Relaxed structures: CdZnTe2

Biaxial strain was applied to CdZnTe2 in the (0001) plane. Positive strain is tensile. Indices refer to the conventional cell of the ordered crystal (R3m). On the cubic axes of the simpler crystal in which Zn and Cd aren't told apart, (0001) is of the type {111}. The atoms and the rest of the lattice relaxed, so that the only stress is the imposed one.

CdZnTe2 (R3m), -1.2% biaxial strain in the (0001) plane, relaxed in PBE (VASP):
{"group": "R3m", "cell": {"a": 4.465, "c": 22.45}, "sites": [["Cd", "3a", 0, 0, 0.0022], ["Te", "3a", 0, 0, 0.1291], ["Te", "3a", 0, 0, 0.6189], ["Zn", "3a", 0, 0, 0.4999]]}

CdZnTe2 (R3m), -2.4% biaxial strain in the (0001) plane, relaxed in PBE (VASP):
{"group": "R3m", "cell": {"a": 4.411, "c": 22.633}, "sites": [["Cd", "3a", 0, 0, 0.9971], ["Te", "3a", 0, 0, 0.3818], ["Te", "3a", 0, 0, 0.8714], ["Zn", "3a", 0, 0, 0.4997]]}

CdZnTe2 (R3m), -3.6% biaxial strain in the (0001) plane, relaxed in PBE (VASP):
{"group": "R3m", "cell": {"a": 4.356, "c": 22.821}, "sites": [["Cd", "3a", 0, 0, 0.0037], ["Te", "3a", 0, 0, 0.128], ["Te", "3a", 0, 0, 0.6175], ["Zn", "3a", 0, 0, 0.5008]]}

CdZnTe2 (R3m), -3.6% biaxial strain in the (0001) plane, other dimensions held, relaxed in PBE (VASP):
{"group": "R3m", "cell": {"a": 4.356, "c": 22.265}, "sites": [["Cd", "3a", 0, 0, 0.0032], ["Te", "3a", 0, 0, 0.1288], ["Te", "3a", 0, 0, 0.618], ["Zn", "3a", 0, 0, 0.5]]}
